Crystal record: Ca3InN (Pm-3m)

Ca3InN was built from Ca3GaN (Pm-3m) by replacing Ga by In.

Method
Our DFT code relaxed the cell in r2SCAN, with our DFT code's soft PAW datasets, plane waves to 500 eV, Gaussian smearing of 0.1 eV. A copy was also relaxed with the hybrid HSE06 (our DFT code).

Computing times, on virtual CPUs of a shared AMD EPYC server
Method | k-points | One run
r2SCAN (our DFT code) | 8×8×8 | 25 s on 1 CPU
r2SCAN+D3(BJ) (VASP) | 8×8×8 | not given
HSE06 (our DFT code) | 7×7×7 | 34 s on 4 CPUs
One run is the wall time to compute the 5-atom cell from scratch, at fixed geometry with those k-points, plus any analysis of its bands, orbitals and charges, which differs between methods.

The plasma energy is the unscreened one, from the bands' slopes on the Fermi surface, which was sampled on a fine grid of its own, and not on the k-mesh. It is not the plasmon's energy, which is shifted by transitions between bands. Among metals that have been measured, Drude fits to optical data mostly come within 10% of such values for simple and noble metals. They are up to about 40% lower for transition metals and their compounds, and lower still for strongly correlated ones. The resistivity is only the part that phonons cause in a perfect, ordered crystal, by the Boltzmann equation with harmonic phonons and no thermal expansion. ABINIT's is scaled to our DFT code's PBEsol plasma energy. In tests, half of 74 compounds measured 1.1 to 2 times r2SCAN's value, or 1.2 to 2.1 times PBEsol's, in part from their defects. A quarter measured more, carbides often several times as much, and a few about a third less than was computed. HSE06 tends to make a metal's bands too wide and its moments too large, so a GGA is often nearer to measurement.

Structure
data_Ca3InN
_symmetry_space_group_name_H-M 'Pm-3m'
_symmetry_Int_Tables_number 221
_cell_length_a 4.924
_cell_length_b 4.924
_cell_length_c 4.924
_cell_angle_alpha 90
_cell_angle_beta 90
_cell_angle_gamma 90
loop_
_atom_site_label
_atom_site_fract_x
_atom_site_fract_y
_atom_site_fract_z
N1 0.5 0.5 0.5
Ca1 0 0.5 0.5
In1 0 0 0

Properties
Formation energy (eV/atom): r2SCAN gives −0.775, HSE06 gives −0.606
Volume per atom (Å³): r2SCAN gives 23.88, HSE06 gives 24.12
Resistivity from phonons at 300 K (mean over directions), in μΩ cm: r2SCAN gives 27.3
Drude plasma energy (mean over directions), in eV: r2SCAN gives 3.79

It has no band gap in r2SCAN, and the states at the Fermi level are mainly In p. It has none in HSE06 either. In ABINIT, PBEsol gives a resistivity from phonons at 300 K (mean over directions) of 34.7 μΩ cm (while in our DFT code it gives 31.0 μΩ cm).

Stability
At 0 K, r2SCAN finds no imaginary vibration in a supercell of 135 atoms.